Orthorhombic MgPtPdGa from first principles

MgPtPdGa was built from MgPtPdGe (Pmmm) by replacing Ge by Ga.

How was it computed?
We optimised the atoms and lattice with plane-wave r2SCAN in our DFT code, keeping the symmetry. For comparison we relaxed it with PBEsol (our DFT code).

Computing times, on virtual CPUs of a shared AMD EPYC server
Method | k-points | One run
r2SCAN (our DFT code) | 12×10×9 | 55 s on 1 CPU
PBEsol (our DFT code) | 12×10×9 | 41 s on 1 CPU
SCAN (VASP) | 12×10×9 | not given
mBEEF (VASP) | 12×10×9 | not given
HSE06 (our DFT code) | 10×8×7 | 40 s on 4 CPUs
HSE12s+SOC (our DFT code) | 10×8×7 | 2.4 min on 12 CPUs
PBEsol+DMFT (w2dynamics) | 12×10×10 | not given
One run is the wall time to compute the 4-atom cell from scratch, at fixed geometry with those k-points, plus any analysis of its bands, orbitals and charges, which differs between methods. DMFT's k-points and times are for primitive cells, which can have fewer atoms, and one run covers its bands and all the iterations of its loop.

The plasma energy is the unscreened one, from the bands' slopes on the Fermi surface, which was sampled on a fine grid of its own, and not on the k-mesh. It is not the plasmon's energy, which is shifted by transitions between bands. Among metals that have been measured, Drude fits to optical data mostly come within 10% of such values for simple and noble metals. They are up to about 40% lower for transition metals and their compounds, and lower still for strongly correlated ones. The mean over directions is a root mean square. Spin-orbit coupling can matter with Pt: in tests on metals with 5d elements, it lowered the plasma energy by 5% typically and 17% at most. The product ρλ of resistivity and mean free path follows from the Fermi surface alone, which was sampled on a fine grid of its own, and not on the k-mesh. It assumes one mean free path λ for all electrons, and gives neither ρ nor λ by itself. The smaller it is, the less resistivity a thin film's or wire's surfaces add. As a guide to real films it is rough: among metals that have been measured, fits to resistivity against thickness match it for some, and are larger for most, at times tenfold. The mean over directions is a harmonic one. Spin-orbit coupling can matter with Pt: in tests on W and Pt, it raised ρλ by 10 to 25%.

Where are the atoms?
data_MgPtPdGa
_symmetry_space_group_name_H-M 'Pmmm'
_symmetry_Int_Tables_number 47
_cell_length_a 3.534
_cell_length_b 4.073
_cell_length_c 4.151
_cell_angle_alpha 90
_cell_angle_beta 90
_cell_angle_gamma 90
loop_
_atom_site_label
_atom_site_fract_x
_atom_site_fract_y
_atom_site_fract_z
Mg1 0 0 0
Ga1 0 0.5 0.5
Pd1 0.5 0.5 0
Pt1 0.5 0 0.5

What does the calculation predict?
Property | r2SCAN | PBEsol
Formation energy (eV/atom) | −0.759 | −0.736
Volume per atom (Å³) | 14.94 | 14.76
Drude plasma energy (mean over directions), in eV | 7.23 | 7.11
Resistivity times mean free path, ρλ (mean over directions), in 10⁻¹⁶ Ω m² | 9.94 | 10.14

It has no band gap in r2SCAN, and the states at the Fermi level are mainly Ga p, Pd d and Pt d. It has none in HSE06 or HSE12s+SOC either. Dynamical mean-field theory (PBEsol+DMFT in w2dynamics; U = 5.1 eV and J = 0.7 eV on Pd d) describes the paramagnet at 600 K. Such results depend on U and J. The paramagnet is a Fermi liquid. It has a mass enhancement of 1.0 and no large unscreened d moment.

What is known of its stability?
At 0 K, PBEsol finds no imaginary vibration in a supercell of 144 atoms.